Relaxed structures: In3Ga5P2Sb6

One point defect at a time was put into In3Ga5P2Sb6: P vacancy (next to 4 Ga); Ga-on-Sb antisite (site 3 of 6). The perfect cell has 32 atoms. Its lattice was held, and the atoms relaxed.

In3Ga5P2Sb6 (Pmm2), relaxed in r2SCAN:
{"group": "Pmm2", "cell": {"a": 4.318, "b": 4.33, "c": 24.582}, "sites": [["Ga", "1a", 0, 0, 0.5161], ["Ga", "1a", 0, 0, 0.9825], ["Ga", "1d", 0.5, 0.5, 0.1068], ["Ga", "1d", 0.5, 0.5, 0.6404], ["Ga", "1d", 0.5, 0.5, 0.8816], ["In", "1a", 0, 0, 0.2404], ["In", "1a", 0, 0, 0.7489], ["In", "1d", 0.5, 0.5, 0.3825], ["P", "1b", 0, 0.5, 0.6905], ["P", "1b", 0, 0.5, 0.9323], ["Sb", "1b", 0, 0.5, 0.169], ["Sb", "1b", 0, 0.5, 0.4542], ["Sb", "1c", 0.5, 0, 0.0447], ["Sb", "1c", 0.5, 0, 0.3116], ["Sb", "1c", 0.5, 0, 0.5784], ["Sb", "1c", 0.5, 0, 0.8202]]}

In3Ga5P2Sb6 (Pmm2), relaxed in PBEsol:
{"group": "Pmm2", "cell": {"a": 4.306, "b": 4.311, "c": 24.479}, "sites": [["Ga", "1a", 0, 0, 0.5164], ["Ga", "1a", 0, 0, 0.982], ["Ga", "1d", 0.5, 0.5, 0.1066], ["Ga", "1d", 0.5, 0.5, 0.641], ["Ga", "1d", 0.5, 0.5, 0.8817], ["In", "1a", 0, 0, 0.2403], ["In", "1a", 0, 0, 0.7489], ["In", "1d", 0.5, 0.5, 0.3825], ["P", "1b", 0, 0.5, 0.6906], ["P", "1b", 0, 0.5, 0.9321], ["Sb", "1b", 0, 0.5, 0.1689], ["Sb", "1b", 0, 0.5, 0.4542], ["Sb", "1c", 0.5, 0, 0.0444], ["Sb", "1c", 0.5, 0, 0.3115], ["Sb", "1c", 0.5, 0, 0.5787], ["Sb", "1c", 0.5, 0, 0.8202]]}

A neutral P vacancy (next to 4 Ga) in In3Ga5P2Sb6 (Pmm2), 32-atom cell, spin-polarized, relaxed in r2SCAN:
31
Lattice="-4.3184 4.3304 0 -4.3184 -4.3304 0 4.3184 0 24.5818" pbc="T T T"
Sb -6.819 -0.098 0.947
Sb -2.5 0.095 0.947
Ga -2.427 -2.167 2.408
Ga -2.394 2.164 2.609
Sb -4.504 -2.167 4.064
Sb -4.6 2.164 4.053
In -4.476 0.007 5.839
In -0.158 -0.01 5.839
Sb -6.617 -0.017 7.614
Sb -2.299 0.014 7.614
In -2.188 -2.167 9.36
In -2.188 2.164 9.396
Sb -4.32 -2.167 11.162
Sb -4.342 2.164 11.165
Ga -4.272 -0.004 12.706
Ga 0.047 0.001 12.706
Sb -2.096 0.004 14.26
Sb 2.223 -0.007 14.26
Ga -2.039 -2.167 15.798
Ga -2.067 2.164 15.817
P 0.144 2.164 17.04
P 0.11 -2.167 17.075
In -4.153 -0.024 18.518
In 0.165 0.021 18.518
Sb 2.339 -0.208 20.343
Sb -1.98 0.205 20.343
Ga -1.308 -2.167 21.162
Ga -1.55 2.164 22.475
P 0.221 -2.167 22.914
Ga -0.36 -0.027 23.94
Ga 3.958 0.024 23.94

A neutral P vacancy (next to 4 Ga) in In3Ga5P2Sb6 (Pmm2), 32-atom cell, spin-polarized, relaxed in PBEsol:
31
Lattice="-4.3063 4.3107 0 -4.3063 -4.3107 0 4.3063 0 24.4786" pbc="T T T"
Sb -6.795 -0.105 0.905
Sb -2.489 0.102 0.905
Ga -2.408 -2.157 2.353
Ga -2.369 2.154 2.584
Sb -4.468 -2.157 4.028
Sb -4.583 2.154 4.008
In -4.46 0.011 5.8
In -0.154 -0.014 5.8
Sb -6.596 -0.023 7.572
Sb -2.29 0.02 7.572
In -2.187 -2.157 9.312
In -2.185 2.154 9.362
Sb -4.309 -2.157 11.118
Sb -4.339 2.154 11.121
Ga -4.268 -0.004 12.667
Ga 0.038 0.001 12.667
Sb -2.1 0.005 14.22
Sb 2.206 -0.009 14.22
Ga -2.043 -2.157 15.76
Ga -2.069 2.154 15.786
P 0.095 -2.157 17.03
P 0.133 2.154 16.998
In -4.172 -0.02 18.47
In 0.134 0.017 18.47
Sb 2.304 -0.234 20.3
Sb -2.003 0.231 20.3
Ga -1.281 -2.157 21.045
Ga -1.495 2.154 22.423
P 0.272 -2.157 22.787
Ga -0.351 -0.024 23.794
Ga 3.955 0.021 23.794

A neutral Ga-on-Sb antisite (site 3 of 6) in In3Ga5P2Sb6 (Pmm2), 32-atom cell, relaxed in r2SCAN:
32
Lattice="-4.3184 4.3304 0 -4.3184 -4.3304 0 4.3184 0 24.5818" pbc="T T T"
Sb -6.478 0 1.114
Sb -2.159 0 1.096
Ga -2.159 -2.152 2.633
Ga -2.159 2.152 2.633
Sb -4.318 -2.165 4.167
Sb -4.318 2.165 4.167
In -4.46 0 5.95
In 0.141 0 5.95
Ga -6.478 0 7.663
Sb -2.159 0 7.662
In -2.159 -2.307 9.36
In -2.159 2.307 9.36
Sb -4.318 -2.165 11.149
Sb -4.318 2.165 11.149
Ga -4.306 0 12.677
Ga -0.012 0 12.677
Sb -2.159 0 14.219
Sb 2.159 0 14.202
Ga -2.159 -2.171 15.737
Ga -2.159 2.171 15.737
P 0 -2.165 16.972
P 0 2.165 16.972
In -4.316 0 18.406
In -0.002 0 18.406
Sb -2.159 0 20.168
Sb 2.159 0 20.163
Ga -2.159 -2.167 21.675
Ga -2.159 2.167 21.675
P 0 -2.165 22.92
P 0 2.165 22.92
Ga -4.313 0 24.156
Ga -0.006 0 24.156

A neutral Ga-on-Sb antisite (site 3 of 6) in In3Ga5P2Sb6 (Pmm2), 32-atom cell, relaxed in PBEsol:
32
Lattice="-4.3063 4.3107 0 -4.3063 -4.3107 0 4.3063 0 24.4786" pbc="T T T"
Sb -6.459 0 1.11
Sb -2.153 0 1.093
Ga -2.153 -2.143 2.628
Ga -2.153 2.143 2.628
Sb -4.306 -2.155 4.159
Sb -4.306 2.155 4.159
In -4.442 0 5.937
In 0.136 0 5.937
Ga -6.459 0 7.624
Sb -2.153 0 7.627
In -2.153 -2.294 9.311
In -2.153 2.294 9.311
Sb -4.306 -2.155 11.09
Sb -4.306 2.155 11.09
Ga -4.294 0 12.619
Ga -0.012 0 12.619
Sb 2.153 0 14.14
Sb -2.153 0 14.157
Ga -2.153 -2.162 15.677
Ga -2.153 2.162 15.677
P 0 -2.155 16.901
P 0 2.155 16.901
In -4.304 0 18.328
In -0.002 0 18.328
Sb -2.153 0 20.083
Sb 2.153 0 20.078
Ga -2.153 -2.157 21.59
Ga -2.153 2.157 21.59
P 0 -2.155 22.823
P 0 2.155 22.823
Ga -4.3 0 24.05
Ga -0.006 0 24.05
